Relaxed structures: Ga2SeS

In Ga2SeS, every Ga atom was replaced by Al or In. Each began in the structure of Ga2SeS, and the atoms and the lattice relaxed within its symmetry.

Ga2SeS (P-6m2), relaxed in PBE+D3(BJ) (VASP):
{"group": "P-6m2", "cell": {"a": 3.682, "c": 15.614}, "sites": [["Ga", "2h", "1/3", "2/3", 0.4215], ["Ga", "2i", "2/3", "1/3", 0.0781], ["S", "2g", 0, 0, 0.3546], ["Se", "2h", "1/3", "2/3", 0.1562]]}

Ga2SeS (P-6m2), relaxed in vdW-DF-C09 (SIESTA):
{"group": "P-6m2", "cell": {"a": 3.698, "c": 15.636}, "sites": [["Ga", "2h", "1/3", "2/3", 0.4214], ["Ga", "2i", "2/3", "1/3", 0.0783], ["S", "2g", 0, 0, 0.353], ["Se", "2h", "1/3", "2/3", 0.1572]]}

Al2SeS (P-6m2), relaxed in PBE+D3(BJ) (VASP):
{"group": "P-6m2", "cell": {"a": 3.637, "c": 15.991}, "sites": [["Al", "2h", "1/3", "2/3", 0.4196], ["Al", "2i", "2/3", "1/3", 0.0802], ["S", "2g", 0, 0, 0.3556], ["Se", "2h", "1/3", "2/3", 0.1562]]}

Al2SeS (P-6m2), relaxed in vdW-DF-C09 (SIESTA):
{"group": "P-6m2", "cell": {"a": 3.66, "c": 16.009}, "sites": [["Al", "2h", "1/3", "2/3", 0.4189], ["Al", "2i", "2/3", "1/3", 0.0809], ["S", "2g", 0, 0, 0.3534], ["Se", "2h", "1/3", "2/3", 0.1578]]}

In2SeS (P-6m2), relaxed in PBE+D3(BJ) (VASP):
{"group": "P-6m2", "cell": {"a": 3.96, "c": 16.354}, "sites": [["In", "2h", "1/3", "2/3", 0.4144], ["In", "2i", "2/3", "1/3", 0.0853], ["S", "2g", 0, 0, 0.3448], ["Se", "2h", "1/3", "2/3", 0.1663]]}

In2SeS (P-6m2), relaxed in vdW-DF-C09 (SIESTA):
{"group": "P-6m2", "cell": {"a": 3.962, "c": 16.343}, "sites": [["In", "2h", "1/3", "2/3", 0.4145], ["In", "2i", "2/3", "1/3", 0.0853], ["S", "2g", 0, 0, 0.3431], ["Se", "2h", "1/3", "2/3", 0.1673]]}

Al2SeS (P-6m2), held on the lattice of Ga2SeS, relaxed in PBE+D3(BJ) (VASP):
{"group": "P-6m2", "cell": {"a": 3.682, "c": 15.61}, "sites": [["Al", "2h", "1/3", "2/3", 0.418], ["Al", "2i", "2/3", "1/3", 0.0819], ["S", "2g", 0, 0, 0.3542], ["Se", "2h", "1/3", "2/3", 0.1581]]}

Al2SeS (P-6m2), held on the lattice of Ga2SeS, relaxed in vdW-DF-C09 (SIESTA):
{"group": "P-6m2", "cell": {"a": 3.698, "c": 15.638}, "sites": [["Al", "2h", "1/3", "2/3", 0.4173], ["Al", "2i", "2/3", "1/3", 0.0825], ["S", "2g", 0, 0, 0.3519], ["Se", "2h", "1/3", "2/3", 0.1596]]}
